Crystal record: Cr2Au5Si (Pbam)

Cr2Au5Si was built from Fe2Rh5Si (Pbam) by replacing Rh by Au, then replacing Fe by Cr.

Structure relaxed by r2SCAN in our DFT code. Also run on that structure: the hybrid HSE06 (our DFT code). Relaxed separately: PBEsol (Quantum ESPRESSO) and the machine-learned potential PET-OMat-S.

Computing times, on virtual CPUs of a shared AMD EPYC server
Method | k-points | One run
r2SCAN (our DFT code) | 6×3×8 | 2.6 min on 2 CPUs
r2SCAN (VASP) | 6×3×8 | not given
PBEsol (Quantum ESPRESSO) | 6×3×8 | not given
MS0 (VASP) | 6×3×8 | not given
r2SCAN (our DFT code, second run) | 6×3×8 | 83 s on 2 CPUs
HISS (our DFT code) | 6×3×8 | 1.7 min on 16 CPUs
HSE06 (our DFT code) | 6×3×8 | 91 s on 16 CPUs
PET-OMat-S | n/a | under 1 s on 1 CPU
PBEsol+DMFT (w2dynamics) | 8×6×4 | not given
One run is the wall time to compute the 16-atom cell from scratch, at fixed geometry with those k-points, plus any analysis of its bands, orbitals and charges, which differs between methods. DMFT's k-points and times are for primitive cells, which can have fewer atoms, and one run covers its bands and all the iterations of its loop.

r2SCAN tends to overstate a metal's moments. HSE06 tends to make a metal's bands too wide and its moments too large, so a GGA is often nearer to measurement. The density of states is a broadened average over interpolated bands, and can be 20% or more from the value at the Fermi level itself. Bulk Cr2Au5Si was computed with parallel spins. At its relaxed geometry under PBEsol, one antiparallel start ends about 20 meV per magnetic atom lower, so the moment, gap and stability given are not the ground state's.

Orthorhombic, Pbam (No. 55), with a = 5.681 Å, b = 11.266 Å, c = 4.175 Å
Si 2d (0, 1/2, 1/2)
Cr 4g (0.303, 0.1030, 0)
Au 2b (0, 0, 1/2), 4g (0.313, 0.3604, 0), 4h (0.034, 0.2690, 1/2)

At 0 K, PET-OMat-S finds it unstable, with imaginary vibration in a supercell of 64 atoms (down to 26i cm⁻¹).

Property | Method and value
Formation energy (eV/atom) | r2SCAN gives 0.007, PBEsol gives 0.099, PET-OMat-S gives 0.090
Spin moment per atom (μB) | r2SCAN gives 0.96, HSE06 gives 1.01, PBEsol gives 0.90
Volume per atom (Å³) | r2SCAN gives 16.70, PBEsol gives 16.04, PET-OMat-S gives 16.96
Bulk modulus (GPa) | PET-OMat-S gives 115
Density of states within 0.4 eV of E_F (states/eV per atom) | r2SCAN gives 0.36, HSE06 gives 0.28, PBEsol gives 0.45

It has no band gap in r2SCAN. It has none in HISS or HSE06 either. Dynamical mean-field theory (PBEsol+DMFT in w2dynamics; U = 4.5 eV and J = 0.7 eV on Cr d) describes the paramagnet at 600 K. Such results depend on U and J. The paramagnet is a bad metal, in which d electrons of Cr scatter too strongly to form quasiparticles, so it has no mass enhancement. It has unscreened d moments of up to 4.2 μB.